Crystal record: GaAl7Sb8 (P3m1)

The starting structure is that of AlSb (P6_3mc), with 1/8 of the Al replaced by Ga in one ordered arrangement.

We optimised the atoms and lattice with plane-wave PBEsol in our DFT code, keeping the symmetry. We then ran the hybrid HSEsol (our DFT code) on the result. For comparison we relaxed it with the machine-learned potential MACE-MPA-0.

Computing times, on virtual CPUs of a shared Intel Xeon (Granite Rapids) server
Method | k-points | One run
PBEsol (our DFT code) | 7×7×1 | 1.9 min on 1 CPU
LAK (VASP) | 7×7×1 | not given
HSEsol (our DFT code) | 4×4×1 | 5.7 min on 2 CPUs
MACE-MPA-0 | n/a | under 1 s on 1 CPU
One run is the wall time to compute the 16-atom cell from scratch, at fixed geometry with those k-points, plus any analysis of its bands, orbitals and charges, which differs between methods.

The crystal is trigonal, P3m1 (No. 156), with a = 4.337 Å, c = 28.557 Å. Its sites are Al 1c (2/3, 1/3, 0.1246), 1c (2/3, 1/3, 0.3750), 1b (1/3, 2/3, 0.2498), 1c (2/3, 1/3, 0.6253), 1b (1/3, 2/3, 0.5001), 1c (2/3, 1/3, 0.8755), 1b (1/3, 2/3, 0.7504); Ga 1b (1/3, 2/3, 0.0003); Sb 1c (2/3, 1/3, 0.2182), 1b (1/3, 2/3, 0.0932), 1c (2/3, 1/3, 0.4686), 1b (1/3, 2/3, 0.3434), 1c (2/3, 1/3, 0.7189), 1b (1/3, 2/3, 0.5937), 1c (2/3, 1/3, 0.9692), 1b (1/3, 2/3, 0.8440). Al has 4 Sb at 2.66 to 2.68 Å; Ga has 4 Sb at 2.65 to 2.66 Å.

At 0 K, PBEsol finds no imaginary vibration at the zone centre.

Property | Method and value
Band gap (eV) | PBEsol gives 0.54, HSEsol gives 1.20
Formation energy (eV/atom) | PBEsol gives −0.113, MACE-MPA-0 gives −0.169
Volume per atom (Å³) | PBEsol gives 29.08, MACE-MPA-0 gives 29.91
Bulk modulus (GPa) | MACE-MPA-0 gives 51
Harmonic-mean electron mass (m_e) | PBEsol gives 0.091
Harmonic-mean hole mass (m_e) | PBEsol gives 0.17

In PBEsol the gap is direct; the valence edge is mainly Sb p.